Relaxed structures: Cu2O

In Cu2O, one O atom in 8 was replaced by N or F. All runs used one cell of 24 atoms, in which the atoms and the lattice relaxed.

Cu2O (Pn-3m), relaxed in LDA (VASP):
{"group": "Pn-3m", "origin": 2, "cell": {"a": 4.181}, "sites": [["Cu", "4b", 0, 0, 0], ["O", "2a", 0.25, 0.25, 0.25]]}

N substituting for O in Cu2O (Pn-3m), 1 in 8, relaxed in LDA (VASP):
{"group": "I-43m", "cell": {"a": 8.352}, "sites": [["Cu", "8c", 0.1227, 0.1227, 0.8773], ["Cu", "24g", 0.1248, 0.1248, 0.374], ["N", "2a", 0, 0, 0], ["O", "6b", 0, 0, 0.5], ["O", "8c", 0.249, 0.249, 0.751]]}

N substituting for O in Cu2O (Pn-3m), 1 in 8, relaxed in WC (SIESTA):
{"group": "I-43m", "cell": {"a": 8.458}, "sites": [["Cu", "8c", 0.1228, 0.1228, 0.8772], ["Cu", "24g", 0.1237, 0.1237, 0.3718], ["N", "2a", 0, 0, 0], ["O", "6b", 0, 0, 0.5], ["O", "8c", 0.2491, 0.2491, 0.7509]]}

F substituting for O in Cu2O (Pn-3m), 1 in 8, relaxed in LDA (VASP):
{"group": "I-43m", "cell": {"a": 8.438}, "sites": [["Cu", "8c", 0.1341, 0.1341, 0.8659], ["Cu", "24g", 0.1144, 0.1144, 0.3594], ["F", "2a", 0, 0, 0], ["O", "6b", 0, 0, 0.5], ["O", "8c", 0.24, 0.24, 0.24]]}

F substituting for O in Cu2O (Pn-3m), 1 in 8, relaxed in WC (SIESTA):
{"group": "I-43m", "cell": {"a": 8.547}, "sites": [["Cu", "8c", 0.1336, 0.1336, 0.8664], ["Cu", "24g", 0.1146, 0.1146, 0.3594], ["F", "2a", 0, 0, 0], ["O", "6b", 0, 0, 0.5], ["O", "8c", 0.2406, 0.2406, 0.2406]]}
